Triclinic V2Ga3 from first principles

V2Ga3 was built from V2Al3 (C2/m) by replacing Al by Ga.

Method
VASP relaxed the cell in r2SCAN, with PBE PAW potentials (V_sv, Ga_d), a 500 eV cutoff, Gaussian smearing of 0.1 eV. That geometry also served for RPA@r2SCAN (VASP). A copy was also relaxed with PBEsol (GPAW).

Computing times, on virtual CPUs of a shared Intel Xeon server
Method | k-points | One run
r2SCAN (VASP) | 12×8×8 | not given
r2SCAN (GPAW) | 12×8×8 | 4.5 min on 8 CPUs
PBEsol (GPAW) | 12×8×8 | 5 min on 2 CPUs
r2SCAN-L (VASP) | 12×8×8 | not given
RPA@r2SCAN (VASP) | n/a | not given
PBEsol+DMFT (w2dynamics) | 12×8×8 | not given
One run is the wall time to compute the 5-atom cell from scratch, at fixed geometry with those k-points, plus any analysis of its bands, orbitals and charges, which differs between methods. The RPA's time for a cell covers about twenty starts of its program, on the primitive cell and several k-meshes, which count as one run. DMFT's k-points and times are for primitive cells, which can have fewer atoms, and one run covers its bands and all the iterations of its loop.

To within 0.02 Å, the relaxed crystal has the higher symmetry C2/m. In a test of crystals so near a higher symmetry, about one in twenty had stopped over 1 meV per atom short of its minimum. The RPA's numerical error is about 5 meV per atom in a crystal with a clear gap and 15 in one without, or at times three times that, so it doesn't resolve smaller differences. The density of states is a broadened average over interpolated bands, and can be 20% or more from the value at the Fermi level itself.

Structure
The crystal is triclinic (P-1). Its primitive cell in JSON:
{"lattice_angstrom": [[0.0004, -3.4009, 0.0008], [4.5347, 1.6999, 0.0523], [0.1917, 1.6993, 4.6342]], "species": ["Ga", "Ga", "Ga", "V", "V"], "fractional": [[0.0, 0.0, 0.0], [0.1862, 0.5939, 0.7783], [0.8138, 0.4061, 0.2217], [0.3933, 0.1716, 0.6144], [0.6067, 0.8284, 0.3856]]}

Stability
At 0 K, the machine-learned potential PET-MAD-S 1.6 finds no imaginary vibration in a supercell of 80 atoms.

Properties
Property | r2SCAN | PBEsol | RPA@r2SCAN
Formation energy (eV/atom) | −0.189 | −0.199 | −0.205
Volume per atom (Å³) | 14.29 | 14.26 | n/a
Density of states at E_F (states/eV per atom) | 0.37 | 0.44 | n/a

It has no band gap in r2SCAN, and the states at the Fermi level are mainly V d. Dynamical mean-field theory (PBEsol+DMFT in w2dynamics; U = 4.9 eV and J = 0.64 eV on V d) describes the paramagnet at 600 K. Such results depend on U and J. The paramagnet is a Fermi liquid. It has a mass enhancement of 1.3 and no large unscreened d moment.